Relaxed structures: InGa3N4

In InGa3N4, a fraction x of the In atoms was replaced by Al. Every composition used one cell of 16 atoms with 2 of these sites, and the atoms and the lattice relaxed.

InGa3N4 (P1), relaxed in r2SCAN (VASP):
16
Lattice="-3.3825 -1.6356 -5.0065 -6.0669 1.6359 0.0104 -0.0003 6.5428 0.0001" pbc="T T T"
Ga -6.596 1.636 -4.565
Ga -6.596 4.908 -4.565
Ga -3.838 0 -4.195
Ga -3.838 3.271 -4.195
N -4.817 1.636 -3.737
N -4.817 4.907 -3.737
N -8.125 1.636 -3.244
N -8.125 4.907 -3.244
Ga -1.953 1.636 -2.099
Ga -1.953 4.907 -2.099
In -5.176 1.636 -1.647
In -5.176 4.907 -1.647
N -6.363 3.271 -1.093
N -6.363 6.543 -1.093
N -3.293 1.636 -0.652
N -3.293 4.908 -0.652

InGa3N4 (started in P1), relaxed in PBEsol (VASP) (doubtful: it relaxed to a cell whose proportions differ from the given one's by over 8%):
{"group": "Cm", "cell": {"a": 12.058, "b": 3.263, "c": 5.674, "beta": 117.79}, "sites": [["Ga", "2a", 0.2461, 0, 0.9122], ["Ga", "2a", 0.2544, 0.5, 0.4219], ["Ga", "2a", 0.4985, 0, 0.8347], ["In", "2a", 0.0005, 0, 0.3311], ["N", "2a", 0.1866, 0.5, 0.0233], ["N", "2a", 0.1997, 0, 0.5305], ["N", "2a", 0.4267, 0, 0.0736], ["N", "2a", 0.4377, 0.5, 0.6227]]}

AlInGa6N8 (P1), relaxed in r2SCAN (VASP):
16
Lattice="-3.3163 -1.6185 -4.9207 -5.9321 1.6042 0.0042 0.0094 6.4516 0.001" pbc="T T T"
Ga -6.5 1.623 -4.524
Ga -6.464 4.809 -4.482
Ga -3.762 0.005 -4.113
Ga -3.751 3.211 -4.117
N -4.746 1.618 -3.7
N -4.736 4.825 -3.524
N -7.936 1.606 -3.164
N -7.951 4.824 -3.191
Ga -1.917 4.818 -2.058
Ga -1.854 1.63 -2.05
In -5.06 1.587 -1.629
Al -5.075 4.837 -1.631
N -6.082 3.347 -1.106
N -6.133 6.308 -1.118
N -3.381 4.849 -0.736
N -3.188 1.595 -0.638

AlInGa6N8 (P1), relaxed in PBEsol (VASP) (doubtful: it relaxed to a cell whose proportions differ from the given one's by over 8%):
16
Lattice="-3.313 -1.6142 -4.9136 -5.9255 1.6016 0.0031 0.0084 6.4376 0.0006" pbc="T T T"
Ga -6.493 1.621 -4.518
Ga -6.457 4.8 -4.477
Ga -3.757 0.005 -4.106
Ga -3.746 3.206 -4.11
N -4.74 1.615 -3.695
N -4.73 4.815 -3.525
N -7.929 1.604 -3.163
N -7.941 4.815 -3.187
Ga -1.916 4.81 -2.056
Ga -1.855 1.626 -2.048
In -5.054 1.584 -1.627
Al -5.07 4.827 -1.631
N -6.082 3.335 -1.104
N -6.133 6.299 -1.116
N -3.373 4.839 -0.733
N -3.185 1.593 -0.638

AlGa3N4 (P1), relaxed in r2SCAN (VASP):
16
Lattice="-3.2559 -1.5841 -4.8371 -5.8306 1.5837 0.0042 0.0001 6.335 0.0004" pbc="T T T"
Ga -6.398 1.581 -4.445
Ga -6.398 4.749 -4.445
Ga -3.692 0.002 -4.03
Ga -3.692 3.169 -4.029
N -4.691 1.585 -3.487
N -4.691 4.752 -3.486
N -7.803 1.583 -3.111
N -7.803 4.751 -3.111
Ga -1.835 1.583 -2.007
Ga -1.835 4.75 -2.007
Al -4.983 1.584 -1.615
Al -4.983 4.752 -1.615
N -5.912 3.168 -1.117
N -5.912 6.335 -1.117
N -3.303 1.582 -0.727
N -3.303 4.75 -0.727

AlGa3N4 (started in P1), relaxed in PBEsol (VASP) (doubtful: it relaxed to a cell whose proportions differ from the given one's by over 8%):
{"group": "Cm", "cell": {"a": 11.65, "b": 3.164, "c": 5.477, "beta": 118.03}, "sites": [["Al", "2a", 0.0012, 0, 0.3344], ["Ga", "2a", 0.0005, 0.5, 0.8335], ["Ga", "2a", 0.2493, 0.5, 0.4153], ["Ga", "2a", 0.2513, 0, 0.919], ["N", "2a", 0.0588, 0.5, 0.2314], ["N", "2a", 0.0615, 0, 0.7222], ["N", "2a", 0.3114, 0, 0.6442], ["N", "2a", 0.316, 0.5, 0.15]]}
